Crystal record: Y2Mn3FeAl4C2 (Fmmm)

This crystal was derived from YMn2Al2C (P4/mmm) by replacing 25% of the Mn by Fe in an ordered pattern.

The geometry is from PBEsol (420 eV cutoff) under symmetry constraints. Values from the machine-learned potential PET-OMat-S follow a separate relaxation.

Computing times, on virtual CPUs of a shared AMD EPYC server
Method | k-points | One run
PBEsol | 7×7×7 | 1.8 min on 1 CPU
PET-OMat-S | n/a | under 1 s on 1 CPU
PBEsol+DMFT (w2dynamics) | 6×6×6 | not given
One run is the wall time to compute the 12-atom cell from scratch, at fixed geometry with those k-points, plus any analysis of its bands, orbitals and charges, which differs between methods. DMFT's k-points and times are for primitive cells, which can have fewer atoms, and one run covers its bands and all the iterations of its loop.

The formation energy's elemental references include diamond-cubic C and antiferromagnetic fcc Mn. The density of states is a broadened average over interpolated bands, and can be 20% or more from the value at the Fermi level itself. Bulk Y2Mn3FeAl4C2 was computed with parallel spins. At its relaxed geometry under PBEsol, the lower of two antiparallel starts ends within 15 meV per magnetic atom, so the true order is left open.

{"space_group": "Fmmm (No. 69)", "abc_angstrom": [7.726, 7.743, 10.973], "angles": [90, 90, 90], "sites": [["C", "8h", 0, 0.2515, 0], ["Al", "16n", 0.2525, 0, 0.1327], ["Fe", "4b", 0, 0, 0.5], ["Mn", "4a", 0, 0, 0], ["Mn", "8e", 0.25, 0.25, 0], ["Y", "8c", 0, 0.25, 0.25]]}

At 0 K, PBEsol finds no imaginary vibration at the zone centre. Its PBEsol energy of mixing from YMn2Al2C and YFe2Al2C in the P4/mmm structure is +3 meV/atom.

Property | PBEsol | PET-OMat-S
Formation energy (eV/atom) | −0.381 | −0.372
Spin moment per atom (μB) | 0.18 | n/a
Volume per atom (Å³) | 13.68 | 14.13
Bulk modulus (GPa) | 155 | 139
Density of states within 0.4 eV of E_F (states/eV per atom) | 0.62 | n/a
Shear modulus (GPa) | 102 | 98

It has no band gap in PBEsol, and the states at the Fermi level are mainly Mn d and Fe d. r2SCAN in a DFT program has no result, as its electronic state failed the program's own checks. Dynamical mean-field theory (PBEsol+DMFT in w2dynamics; U = 6.6 eV and J = 0.82 eV on Fe d; U = 6 eV and J = 0.76 eV on Mn d) describes the paramagnet at 600 K. Such results depend on U and J. The paramagnet is a metal whose quasiparticles are damped, so its mass enhancement is rough. It has a mass enhancement of 1.9 and unscreened d moments of up to 0.9 μB.